Relaxed structures: Mg3N2

Biaxial strain was applied to Mg3N2 in the (11-20) plane. Positive strain is tensile. The atoms and the rest of the lattice relaxed, so that the only stress is the imposed one.

Mg3N2 (P-3m1), relaxed in HSE06 (our DFT code):
{"group": "P-3m1", "cell": {"a": 3.412, "c": 5.644}, "sites": [["Mg", "1a", 0, 0, 0], ["Mg", "2d", "1/3", "2/3", 0.3423], ["N", "2d", "1/3", "2/3", 0.7555]]}

Mg3N2 (P-3m1), relaxed in BLYP (our DFT code):
{"group": "P-3m1", "cell": {"a": 3.451, "c": 5.799}, "sites": [["Mg", "1a", 0, 0, 0], ["Mg", "2d", "1/3", "2/3", 0.3413], ["N", "2d", "1/3", "2/3", 0.7546]]}

Mg3N2 (P-3m1), relaxed in TM (VASP):
{"group": "P-3m1", "cell": {"a": 3.416, "c": 5.648}, "sites": [["Mg", "1a", 0, 0, 0], ["Mg", "2d", "1/3", "2/3", 0.3423], ["N", "2d", "1/3", "2/3", 0.7575]]}

Mg3N2 (P-3m1), -3% biaxial strain in the (11-20) plane, relaxed in HSE06 (our DFT code):
{"group": "C2/m", "cell": {"a": 5.733, "b": 3.488, "c": 5.475, "beta": 90.0}, "sites": [["Mg", "2a", 0, 0, 0], ["Mg", "4i", 0.1674, 0.5, 0.6574], ["N", "4i", 0.1741, 0.5, 0.2441]]}

Mg3N2 (P-3m1), -3% biaxial strain in the (11-20) plane, relaxed in PBEsol (GPAW):
{"group": "C2/m", "cell": {"a": 5.751, "b": 3.501, "c": 5.497, "beta": 90.0}, "sites": [["Mg", "2a", 0, 0, 0], ["Mg", "4i", 0.1676, 0.5, 0.6575], ["N", "4i", 0.1741, 0.5, 0.2429]]}

Mg3N2 (P-3m1), -3% biaxial strain in the (11-20) plane, relaxed in r2SCAN (our DFT code):
{"group": "C2/m", "cell": {"a": 5.738, "b": 3.49, "c": 5.489, "beta": 90.0}, "sites": [["Mg", "2a", 0, 0, 0], ["Mg", "4i", 0.1674, 0.5, 0.6571], ["N", "4i", 0.174, 0.5, 0.2443]]}

Mg3N2 (P-3m1), -3% biaxial strain in the (11-20) plane, relaxed in BLYP (our DFT code):
{"group": "C2/m", "cell": {"a": 5.797, "b": 3.526, "c": 5.626, "beta": 90.0}, "sites": [["Mg", "2a", 0, 0, 0], ["Mg", "4i", 0.167, 0.5, 0.6576], ["N", "4i", 0.1745, 0.5, 0.2456]]}

Mg3N2 (P-3m1), -3% biaxial strain in the (11-20) plane, relaxed in TM (VASP):
{"group": "C2/m", "cell": {"a": 5.74, "b": 3.495, "c": 5.479, "beta": 90.0}, "sites": [["Mg", "2a", 0, 0, 0], ["Mg", "4i", 0.1677, 0.5, 0.6573], ["N", "4i", 0.1739, 0.5, 0.2423]]}

Mg3N2 (P-3m1), -1.5% biaxial strain in the (11-20) plane, relaxed in HSE06 (our DFT code):
{"group": "C2/m", "cell": {"a": 5.822, "b": 3.449, "c": 5.56, "beta": 90.0}, "sites": [["Mg", "2a", 0, 0, 0], ["Mg", "4i", 0.1669, 0.5, 0.6574], ["N", "4i", 0.1704, 0.5, 0.2442]]}

Mg3N2 (P-3m1), -1.5% biaxial strain in the (11-20) plane, relaxed in PBEsol (GPAW):
{"group": "C2/m", "cell": {"a": 5.84, "b": 3.461, "c": 5.582, "beta": 90.0}, "sites": [["Mg", "2a", 0, 0, 0], ["Mg", "4i", 0.167, 0.5, 0.6576], ["N", "4i", 0.1704, 0.5, 0.243]]}

Mg3N2 (P-3m1), -1.5% biaxial strain in the (11-20) plane, relaxed in r2SCAN (our DFT code):
{"group": "C2/m", "cell": {"a": 5.827, "b": 3.451, "c": 5.574, "beta": 90.0}, "sites": [["Mg", "2a", 0, 0, 0], ["Mg", "4i", 0.1669, 0.5, 0.6572], ["N", "4i", 0.1703, 0.5, 0.2444]]}

Mg3N2 (P-3m1), -1.5% biaxial strain in the (11-20) plane, relaxed in BLYP (our DFT code):
{"group": "C2/m", "cell": {"a": 5.887, "b": 3.487, "c": 5.713, "beta": 90.0}, "sites": [["Mg", "2a", 0, 0, 0], ["Mg", "4i", 0.1667, 0.5, 0.6581], ["N", "4i", 0.1706, 0.5, 0.2455]]}

Mg3N2 (P-3m1), -1.5% biaxial strain in the (11-20) plane, relaxed in TM (VASP):
{"group": "C2/m", "cell": {"a": 5.829, "b": 3.454, "c": 5.563, "beta": 90.0}, "sites": [["Mg", "2a", 0, 0, 0], ["Mg", "4i", 0.1671, 0.5, 0.6574], ["N", "4i", 0.1703, 0.5, 0.2424]]}

Mg3N2 (P-3m1), +1.5% biaxial strain in the (11-20) plane, relaxed in HSE06 (our DFT code):
{"group": "C2/m", "cell": {"a": 5.999, "b": 3.379, "c": 5.729, "beta": 90.0}, "sites": [["Mg", "2a", 0, 0, 0], ["Mg", "4i", 0.1667, 0.5, 0.6582], ["N", "4i", 0.163, 0.5, 0.2447]]}

Mg3N2 (P-3m1), +1.5% biaxial strain in the (11-20) plane, relaxed in PBEsol (GPAW):
{"group": "C2/m", "cell": {"a": 6.017, "b": 3.388, "c": 5.752, "beta": 90.0}, "sites": [["Mg", "2a", 0, 0, 0], ["Mg", "4i", 0.1666, 0.5, 0.6585], ["N", "4i", 0.163, 0.5, 0.2433]]}

Mg3N2 (P-3m1), +1.5% biaxial strain in the (11-20) plane, relaxed in r2SCAN (our DFT code):
{"group": "C2/m", "cell": {"a": 6.004, "b": 3.383, "c": 5.744, "beta": 90.0}, "sites": [["Mg", "2a", 0, 0, 0], ["Mg", "4i", 0.1667, 0.5, 0.658], ["N", "4i", 0.1631, 0.5, 0.2448]]}

Mg3N2 (P-3m1), +1.5% biaxial strain in the (11-20) plane, relaxed in BLYP (our DFT code):
{"group": "C2/m", "cell": {"a": 6.066, "b": 3.417, "c": 5.887, "beta": 90.0}, "sites": [["Mg", "2a", 0, 0, 0], ["Mg", "4i", 0.167, 0.5, 0.6598], ["N", "4i", 0.1628, 0.5, 0.2451]]}

Mg3N2 (P-3m1), +1.5% biaxial strain in the (11-20) plane, relaxed in TM (VASP):
{"group": "C2/m", "cell": {"a": 6.006, "b": 3.382, "c": 5.733, "beta": 90.0}, "sites": [["Mg", "2a", 0, 0, 0], ["Mg", "4i", 0.1665, 0.5, 0.6582], ["N", "4i", 0.1631, 0.5, 0.2426]]}

Mg3N2 (P-3m1), +3% biaxial strain in the (11-20) plane, relaxed in HSE06 (our DFT code):
{"group": "C2/m", "cell": {"a": 6.088, "b": 3.348, "c": 5.814, "beta": 90.0}, "sites": [["Mg", "2a", 0, 0, 0], ["Mg", "4i", 0.1669, 0.5, 0.659], ["N", "4i", 0.1594, 0.5, 0.2448]]}

Mg3N2 (P-3m1), +3% biaxial strain in the (11-20) plane, relaxed in PBEsol (GPAW):
{"group": "C2/m", "cell": {"a": 6.106, "b": 3.357, "c": 5.837, "beta": 90.0}, "sites": [["Mg", "2a", 0, 0, 0], ["Mg", "4i", 0.1668, 0.5, 0.6593], ["N", "4i", 0.1594, 0.5, 0.2434]]}

Mg3N2 (P-3m1), +3% biaxial strain in the (11-20) plane, relaxed in r2SCAN (our DFT code):
{"group": "C2/m", "cell": {"a": 6.093, "b": 3.353, "c": 5.829, "beta": 90.0}, "sites": [["Mg", "2a", 0, 0, 0], ["Mg", "4i", 0.1669, 0.5, 0.6589], ["N", "4i", 0.1595, 0.5, 0.2448]]}

Mg3N2 (P-3m1), +3% biaxial strain in the (11-20) plane, relaxed in BLYP (our DFT code):
{"group": "C2/m", "cell": {"a": 6.156, "b": 3.387, "c": 5.974, "beta": 90.0}, "sites": [["Mg", "2a", 0, 0, 0], ["Mg", "4i", 0.1676, 0.5, 0.6612], ["N", "4i", 0.1588, 0.5, 0.2447]]}

Mg3N2 (P-3m1), +3% biaxial strain in the (11-20) plane, relaxed in TM (VASP):
{"group": "C2/m", "cell": {"a": 6.095, "b": 3.35, "c": 5.817, "beta": 90.0}, "sites": [["Mg", "2a", 0, 0, 0], ["Mg", "4i", 0.1666, 0.5, 0.659], ["N", "4i", 0.1595, 0.5, 0.2427]]}

Mg3N2 (P-3m1), +3% biaxial strain in the (11-20) plane, other dimensions held, relaxed in HSE06 (our DFT code):
{"group": "C2/m", "cell": {"a": 6.088, "b": 3.412, "c": 5.814, "beta": 90.0}, "sites": [["Mg", "2a", 0, 0, 0], ["Mg", "4i", 0.1669, 0.5, 0.6587], ["N", "4i", 0.1621, 0.5, 0.2461]]}

Mg3N2 (P-3m1), +3% biaxial strain in the (11-20) plane, other dimensions held, relaxed in PBEsol (GPAW):
{"group": "C2/m", "cell": {"a": 6.106, "b": 3.423, "c": 5.837, "beta": 90.0}, "sites": [["Mg", "2a", 0, 0, 0], ["Mg", "4i", 0.1668, 0.5, 0.659], ["N", "4i", 0.1621, 0.5, 0.2448]]}

Mg3N2 (P-3m1), +3% biaxial strain in the (11-20) plane, other dimensions held, relaxed in r2SCAN (our DFT code):
{"group": "C2/m", "cell": {"a": 6.093, "b": 3.415, "c": 5.829, "beta": 90.0}, "sites": [["Mg", "2a", 0, 0, 0], ["Mg", "4i", 0.1669, 0.5, 0.6585], ["N", "4i", 0.1621, 0.5, 0.2462]]}

Mg3N2 (P-3m1), +3% biaxial strain in the (11-20) plane, other dimensions held, relaxed in BLYP (our DFT code):
{"group": "C2/m", "cell": {"a": 6.156, "b": 3.451, "c": 5.974, "beta": 90.0}, "sites": [["Mg", "2a", 0, 0, 0], ["Mg", "4i", 0.1673, 0.5, 0.6606], ["N", "4i", 0.1617, 0.5, 0.2463]]}

Mg3N2 (P-3m1), +3% biaxial strain in the (11-20) plane, other dimensions held, relaxed in TM (VASP):
{"group": "C2/m", "cell": {"a": 6.095, "b": 3.416, "c": 5.817, "beta": 90.0}, "sites": [["Mg", "2a", 0, 0, 0], ["Mg", "4i", 0.1667, 0.5, 0.6588], ["N", "4i", 0.1622, 0.5, 0.2441]]}
